Relaxed structures: HgBi2S4

In HgBi2S4, every Hg atom was replaced by Cu or Cd. Each began in the structure of HgBi2S4, and the atoms and the lattice relaxed within its symmetry.

CuBi2S4 (C2/m), unstable to distortion according to a learned potential, relaxed in PBEsol:
{"group": "C2/m", "cell": {"a": 12.158, "b": 3.925, "c": 13.955, "beta": 115.17}, "sites": [["Bi", "4i", 0.1586, 0, 0.3678], ["Bi", "4i", 0.2006, 0, 0.8557], ["Cu", "2a", 0, 0, 0], ["Cu", "2d", 0, 0.5, 0.5], ["S", "4i", 0.0122, 0.5, 0.6675], ["S", "4i", 0.1125, 0.5, 0.9552], ["S", "4i", 0.1507, 0, 0.1622], ["S", "4i", 0.1552, 0, 0.5616]]}

CuBi2S4 (C2/m), unstable to distortion according to a learned potential, relaxed in HSE06:
{"group": "C2/m", "cell": {"a": 12.411, "b": 3.988, "c": 14.305, "beta": 115.02}, "sites": [["Bi", "4i", 0.1536, 0, 0.371], ["Bi", "4i", 0.2134, 0, 0.8632], ["Cu", "2a", 0, 0, 0], ["Cu", "2d", 0, 0.5, 0.5], ["S", "4i", 0.0086, 0.5, 0.662], ["S", "4i", 0.1162, 0.5, 0.9538], ["S", "4i", 0.1495, 0, 0.1598], ["S", "4i", 0.1621, 0, 0.5584]]}

CdBi2S4 (C2/m), relaxed in r2SCAN:
{"group": "C2/m", "cell": {"a": 13.147, "b": 3.994, "c": 14.911, "beta": 115.95}, "sites": [["Bi", "4i", 0.1507, 0.5, 0.8622], ["Bi", "4i", 0.2184, 0, 0.3695], ["Cd", "2a", 0, 0, 0], ["Cd", "2c", 0, 0, 0.5], ["S", "4i", 0.0036, 0, 0.174], ["S", "4i", 0.1103, 0.5, 0.4477], ["S", "4i", 0.1647, 0.5, 0.0425], ["S", "4i", 0.1745, 0, 0.6797]]}

CdBi2S4 (C2/m), relaxed in PBEsol:
{"group": "C2/m", "cell": {"a": 12.987, "b": 3.956, "c": 14.513, "beta": 116.27}, "sites": [["Bi", "4i", 0.1543, 0.5, 0.8572], ["Bi", "4i", 0.2136, 0, 0.3671], ["Cd", "2a", 0, 0, 0], ["Cd", "2c", 0, 0, 0.5], ["S", "4i", 0.0043, 0, 0.176], ["S", "4i", 0.107, 0.5, 0.4425], ["S", "4i", 0.1659, 0.5, 0.0438], ["S", "4i", 0.1744, 0, 0.6831]]}

CdBi2S4 (C2/m), relaxed in HSE06:
{"group": "C2/m", "cell": {"a": 13.186, "b": 3.984, "c": 15.057, "beta": 115.46}, "sites": [["Bi", "4i", 0.1502, 0.5, 0.8656], ["Bi", "4i", 0.2215, 0, 0.3707], ["Cd", "2a", 0, 0, 0], ["Cd", "2c", 0, 0, 0.5], ["S", "4i", 0.0011, 0, 0.1718], ["S", "4i", 0.1141, 0.5, 0.4521], ["S", "4i", 0.1643, 0.5, 0.0417], ["S", "4i", 0.1729, 0, 0.6769]]}
